Magnetic moments of LiSr3VO6 (R-3c)

The starting structure is that of LiSr3SbO6 (R-3c), with Sb replaced by V.

Method
VASP relaxed the atoms and the lattice in PBE+U, with PBE PAW potentials (Li_sv, O, V_pv, Sr_sv), a 520 eV cutoff, Gaussian smearing of 0.05 eV, U = 3.25 eV on V d and 4×4×4 k-points along the computed cell's own vectors. r2SCAN was run once at that geometry, with no U, from the same starting spins. The spins are collinear and spin–orbit coupling is left out, so no moment has an orbital part. An atom's moment is the part within a sphere round it, so the atoms' moments needn't add up to the cell's.

Computing times, on virtual CPUs of a shared server
Method | k-points | Work | Runs | Total CPU time
PBE+U (VASP) | 4×4×4 | 1 cell of 22 atoms, relaxed | 3 | 52 min
r2SCAN (VASP) | 4×4×4 | 1 cell of 22 atoms, fixed geometry | 1 | 38 min
A total includes any relaxation, mostly from another method's geometry, and further runs for band edges, spin states, other properties or references, whose cells and meshes can differ.

The PBE+U formation energy is against the pure elements, each relaxed by the same method but with no U on V. It includes the fitted corrections of Wang et al. (2021) that the Materials Project uses: −0.687 eV for each O and −1.700 eV for each V. In a test on known compounds, such values lay typically 0.05 eV per atom from measured enthalpies, and over 0.18 in one case of ten. It doesn't show whether the crystal is stable against other compounds.

Structure
The crystal is trigonal (R-3c). Its 22-atom cell in extended XYZ format, in Å:
22
Lattice="4.8354 2.7917 3.6863 -4.8354 2.7917 3.6863 0 -5.5834 3.6863" pbc="T T T"
Li 0 0 2.765
Li 0 0 8.294
O 4.217 1.363 4.82
O -3.289 2.97 4.82
O -0.928 -4.333 4.82
O -1.546 0.178 6.663
O 0.619 -1.428 6.663
O 0.928 1.25 6.663
O -4.217 -1.363 6.239
O 3.289 -2.97 6.239
O 0.928 4.333 6.239
O 1.546 -0.178 4.396
O -0.619 1.428 4.396
O -0.928 -1.25 4.396
V 0 0 0
V 0 0 5.529
Sr 3.107 -0.202 6.451
Sr -1.379 2.792 6.451
Sr -1.728 -2.59 6.451
Sr 1.379 -2.792 4.608
Sr 1.728 2.59 4.608
Sr -3.107 0.202 4.608

Spin moments in μB, in the same order of atoms:
PBE+U: 0.00 0.00 0.00 0.00 0.00 0.00 0.00 0.00 0.00 0.00 0.00 0.00 0.00 0.00 0.00 0.00 0.00 0.00 0.00 0.00 0.00 0.00
r2SCAN: 0.00 0.00 0.00 0.00 0.00 0.00 0.00 0.00 0.00 0.00 0.00 0.00 0.00 0.00 0.00 0.00 0.00 0.00 0.00 0.00 0.00 0.00

Results
Net spin moment of the 22-atom cell: PBE+U gives 0.00 μB, r2SCAN gives 0.01 μB
Formation energy: PBE+U gives −2.885 eV/atom
Volume: PBE+U gives 13.57 Å³ per atom

In PBE+U the state given has no atom with a moment of 0.1 μB or more, and a gap at the computed k-points. Its spins started with sizes of 3 μB on V. The crystal was first relaxed from a start with parallel spins, and one other pattern of signs was then tried at that geometry. That ended with much the same moments as the first. An order that wasn't tried may lie lower. The relaxation kept the symmetry of the atoms and their starting spins. Any distortions of under 0.02 Å were then averaged out.